Relaxed structures: Sn8GeSi7

One point defect at a time was put into Sn8GeSi7: Sn vacancy (site 1 of 4); Sn vacancy (site 4 of 4); Si interstitial. The perfect cell has 32 atoms. Its lattice was held, and the atoms relaxed.

A neutral Sn vacancy (site 1 of 4) in Sn8GeSi7 (P-4), 32-atom cell, relaxed in r2SCAN:
{"group": "I-4", "cell": {"a": 8.5, "c": 24.028}, "sites": [["Ge", "4e", 0, 0, 0.2463], ["Si", "4f", 0, 0.5, 0.0017], ["Si", "8g", 0.0155, 0.2398, 0.8092], ["Si", "8g", 0.0158, 0.2233, 0.307], ["Si", "8g", 0.2454, 0.7533, 0.6376], ["Sn", "2a", 0, 0, 0], ["Sn", "2b", 0, 0, 0.5], ["Sn", "2d", 0, 0.5, 0.75], ["Sn", "8g", 0.0139, 0.7345, 0.5668], ["Sn", "8g", 0.0191, 0.7356, 0.0686], ["Sn", "8g", 0.2462, 0.7489, 0.3639]]}

A neutral Sn vacancy (site 1 of 4) in Sn8GeSi7 (P-4), 32-atom cell, relaxed in PBEsol:
{"group": "I-4", "cell": {"a": 8.474, "c": 23.94}, "sites": [["Ge", "4e", 0, 0, 0.2507], ["Si", "4f", 0, 0.5, 0.5045], ["Si", "8g", 0.0145, 0.2604, 0.2949], ["Si", "8g", 0.0151, 0.234, 0.8091], ["Si", "8g", 0.2385, 0.2552, 0.3579], ["Sn", "2a", 0, 0, 0], ["Sn", "2b", 0, 0, 0.5], ["Sn", "2d", 0, 0.5, 0.75], ["Sn", "8g", 0.0176, 0.7311, 0.0675], ["Sn", "8g", 0.0187, 0.7419, 0.5713], ["Sn", "8g", 0.2385, 0.7463, 0.3602]]}

A neutral Sn vacancy (site 4 of 4) in Sn8GeSi7 (P-4), 32-atom cell, relaxed in r2SCAN:
{"group": "I-4", "cell": {"a": 8.5, "c": 24.028}, "sites": [["Ge", "4e", 0, 0, 0.2452], ["Si", "4f", 0, 0.5, 0.0001], ["Si", "8g", 0.0155, 0.2329, 0.3075], ["Si", "8g", 0.0165, 0.2449, 0.8127], ["Si", "8g", 0.2358, 0.7563, 0.6328], ["Sn", "2a", 0, 0, 0], ["Sn", "2c", 0, 0.5, 0.25], ["Sn", "2d", 0, 0.5, 0.75], ["Sn", "8g", 0.0156, 0.7733, 0.5511], ["Sn", "8g", 0.0164, 0.7328, 0.0691], ["Sn", "8g", 0.2361, 0.2449, 0.6312]]}

A neutral Sn vacancy (site 4 of 4) in Sn8GeSi7 (P-4), 32-atom cell, relaxed in PBEsol:
{"group": "I-4", "cell": {"a": 8.474, "c": 23.94}, "sites": [["Ge", "4e", 0, 0, 0.2444], ["Si", "4f", 0, 0.5, 0.5028], ["Si", "8g", 0.0153, 0.2323, 0.3073], ["Si", "8g", 0.017, 0.2454, 0.8135], ["Si", "8g", 0.2337, 0.7576, 0.6325], ["Sn", "2a", 0, 0, 0], ["Sn", "2c", 0, 0.5, 0.25], ["Sn", "2d", 0, 0.5, 0.75], ["Sn", "8g", 0.0161, 0.7848, 0.5488], ["Sn", "8g", 0.0164, 0.7295, 0.0686], ["Sn", "8g", 0.2336, 0.2446, 0.6309]]}

A neutral Si interstitial in Sn8GeSi7 (P-4), 32-atom cell, relaxed in r2SCAN:
33
Lattice="6.0105 6.0105 0 6.0105 -6.0105 0 0 -6.0105 -12.0142" pbc="T T T"
Ge 6.033 -6.028 -11.956
Sn 9.036 -3.01 -11.891
Si 7.586 -7.444 -10.619
Si 4.535 -4.676 -10.558
Si 10.66 -4.735 -10.631
Si 7.498 -1.287 -10.566
Si 9.709 -6.723 -9.642
Sn 7.728 -4.632 -9.362
Si 3.031 -6.01 -9.283
Sn 6.041 -9.028 -9.168
Sn 5.598 -2.576 -9.103
Sn 4.284 -7.528 -7.575
Sn 1.803 -4.469 -7.613
Sn 3.706 -0.705 -7.04
Si 7.972 -4.828 -6.785
Sn 6.118 0.108 -5.951
Si 2.939 -2.896 -5.921
Sn 5.89 -5.973 -5.839
Si 9.01 -2.999 -5.818
Sn 4.437 -4.207 -4.298
Sn 1.372 -1.721 -4.259
Sn 7.497 -1.616 -4.29
Sn 4.637 1.756 -4.262
Sn 3.075 -0.046 -2.815
Si 6.015 -2.974 -2.693
Sn 9.021 0.049 -2.676
Si 6.016 3.016 -2.525
Si 7.398 -4.51 -1.518
Si 4.697 -1.531 -1.325
Si 10.697 -1.472 -1.294
Si 7.369 1.522 -1.264
Ge 0.14 0.045 -0.072
Sn 3.027 2.899 -0.052

A neutral Si interstitial in Sn8GeSi7 (P-4), 32-atom cell, relaxed in PBEsol:
33
Lattice="5.9922 5.9922 0 5.9922 -5.9922 0 0 -5.9922 -11.9701" pbc="T T T"
Ge 6.022 -6.019 -11.912
Sn 9.034 -2.994 -11.861
Si 7.565 -7.447 -10.582
Si 10.641 -4.727 -10.603
Si 7.473 -1.344 -10.45
Si 4.586 -4.671 -10.443
Si 9.696 -6.723 -9.644
Sn 7.667 -4.63 -9.515
Si 3.043 -6.015 -9.243
Sn 6.024 -9.013 -9.123
Sn 5.555 -2.555 -8.865
Sn 1.834 -4.457 -7.586
Sn 4.271 -7.516 -7.53
Sn 3.603 -0.595 -7.042
Si 7.815 -4.71 -6.881
Sn 6.084 0.091 -5.976
Si 2.957 -2.843 -5.926
Sn 5.847 -5.942 -5.806
Si 8.947 -2.989 -5.813
Sn 4.419 -4.158 -4.263
Sn 1.355 -1.728 -4.26
Sn 7.461 -1.602 -4.267
Sn 4.616 1.749 -4.282
Sn 3.082 -0.069 -2.841
Sn 8.992 0.06 -2.66
Si 6.034 -2.989 -2.646
Si 5.974 3.006 -2.518
Si 7.431 -4.534 -1.485
Si 4.696 -1.522 -1.334
Si 10.666 -1.458 -1.271
Si 7.344 1.527 -1.259
Ge 0.176 0.01 -0.036
Sn 3.071 2.867 -0.011
